Relaxed structures: Si3N4

The amount of O in Si3N4 was varied, by putting it in place of one N atom in cells of 28 and 14 atoms. In each cell the atoms and the lattice relaxed.

O substituting for N in Si3N4 (I-43d), 6.25% O, relaxed in PBE (VASP):
{"group": "R3", "cell": {"a": 9.217, "c": 11.243}, "sites": [["N", "3a", 0, 0, 0.216], ["N", "3a", 0, 0, 0.4704], ["N", "3a", 0, 0, 0.9645], ["N", "9b", 0.0205, 0.5425, 0.5118], ["N", "9b", 0.0214, 0.4786, 0.7608], ["N", "9b", 0.0216, 0.479, 0.2608], ["N", "9b", 0.0222, 0.5429, 0.0106], ["O", "3a", 0, 0, 0.716], ["Si", "9b", 0.0409, 0.2081, 0.4584], ["Si", "9b", 0.0413, 0.208, 0.9584], ["Si", "9b", 0.0418, 0.8348, 0.208], ["Si", "9b", 0.0428, 0.8259, 0.7089]]}

O substituting for N in Si3N4 (I-43d), 12.5% O, relaxed in PBE (VASP):
{"group": "R3", "cell": {"a": 9.255, "c": 5.627}, "sites": [["N", "3a", 0, 0, 0.4362], ["N", "9b", 0.1455, 0.7906, 0.3549], ["N", "9b", 0.1456, 0.3547, 0.8563], ["O", "3a", 0, 0, 0.9283], ["Si", "9b", 0.1609, 0.4513, 0.5837], ["Si", "9b", 0.1663, 0.7072, 0.0837]]}
